Hf2Ti2VN5 (R-3m)

The starting structure is that of TiN (Fm-3m), with 2/5 of the Ti replaced by Hf and 1/5 of the Ti replaced by V in one ordered arrangement.

Method
We optimised the atoms and lattice with plane-wave PBE in VASP, keeping the symmetry. For comparison we relaxed it with the machine-learned potential PET-OMAD-S.

Computing times, on virtual CPUs of a shared server
Method | k-points | One run
PBE (VASP) | 11×11×11 | 3.5 min on 4 CPUs
LAK (VASP) | 11×11×11 | 2.6 min on 12 CPUs
PET-OMAD-S | n/a | under 1 s on 1 CPU
One run is the wall time to compute the 10-atom cell from scratch, at fixed geometry with those k-points, plus any analysis of its bands, orbitals and charges, which differs between methods.

The density of states is a broadened average over interpolated bands, and can be 20% or more from the value at the Fermi level itself.

Structure
data_Hf2Ti2VN5
_symmetry_space_group_name_H-M 'R-3m'
_symmetry_Int_Tables_number 166
_cell_length_a 3.083
_cell_length_b 3.083
_cell_length_c 37.474
_cell_angle_alpha 90
_cell_angle_beta 90
_cell_angle_gamma 120
loop_
_atom_site_label
_atom_site_fract_x
_atom_site_fract_y
_atom_site_fract_z
N1 0 0 0.1974
N2 0 0 0.4051
N3 0 0 0
Ti1 0 0 0.1049
V1 0 0 0.5
Hf1 0 0 0.2972

Properties
Property | Method and value
Formation energy (eV/atom) | PBE gives −1.555, PET-OMAD-S gives −1.762
Volume per atom (Å³) | PBE gives 10.28, PET-OMAD-S gives 9.96
Bulk modulus (GPa) | PET-OMAD-S gives 263
Density of states at E_F (states/eV per atom) | PBE gives 0.47

It has no band gap in PBE, and the states at the Fermi level are mainly V d and Ti d.

Stability
At 0 K, PET-OMAD-S finds it unstable, with imaginary vibration in a supercell of 40 atoms (down to 123i cm⁻¹).